Relaxed structures: TiTaN2

One point defect at a time was put into TiTaN2: N vacancy; Ti vacancy; Ti-on-Ta antisite. The perfect cell has 36 atoms. Its lattice was held, and the atoms relaxed.

A neutral N vacancy in TiTaN2 (P-3m1), 36-atom cell, relaxed in PBE:
{"group": "R3m", "cell": {"a": 8.805, "c": 16.782}, "sites": [["N", "3a", 0, 0, 0.3655], ["N", "3a", 0, 0, 0.6961], ["N", "9b", 0.1102, 0.5551, 0.5252], ["N", "9b", 0.1102, 0.2204, 0.1893], ["N", "9b", 0.1111, 0.2222, 0.5254], ["N", "18c", 0.0032, 0.3356, 0.6979], ["Ta", "9b", 0.2187, 0.1094, 0.2778], ["Ta", "9b", 0.2204, 0.4408, 0.2777], ["Ta", "9b", 0.2215, 0.443, 0.6102], ["Ti", "9b", 0.2167, 0.4334, 0.7792], ["Ti", "9b", 0.2203, 0.1101, 0.7771], ["Ti", "9b", 0.2219, 0.4438, 0.1117]]}

A neutral Ti vacancy in TiTaN2 (P-3m1), 36-atom cell, relaxed in PBE:
{"group": "R-3m", "cell": {"a": 8.805, "c": 16.782}, "sites": [["N", "18h", 0.0973, 0.5487, 0.5827], ["N", "18h", 0.1099, 0.2198, 0.5887], ["N", "18h", 0.1111, 0.5556, 0.9175], ["Ta", "3b", 0, 0, 0.5], ["Ta", "6c", 0, 0, 0.1556], ["Ta", "18g", 0, 0.3302, 0.5], ["Ti", "6c", 0, 0, 0.3291], ["Ti", "18f", 0, 0.3288, 0]]}

A neutral Ti-on-Ta antisite in TiTaN2 (P-3m1), 36-atom cell, relaxed in PBE:
{"group": "R-3m", "cell": {"a": 8.805, "c": 16.782}, "sites": [["N", "18h", 0.1107, 0.5553, 0.7502], ["N", "18h", 0.1108, 0.2216, 0.42], ["N", "18h", 0.1109, 0.2218, 0.7534], ["Ta", "6c", 0, 0, 0.3324], ["Ta", "18f", 0, 0.3355, 0], ["Ti", "3a", 0, 0, 0], ["Ti", "3b", 0, 0, 0.5], ["Ti", "6c", 0, 0, 0.163], ["Ti", "18g", 0, 0.3339, 0.5]]}
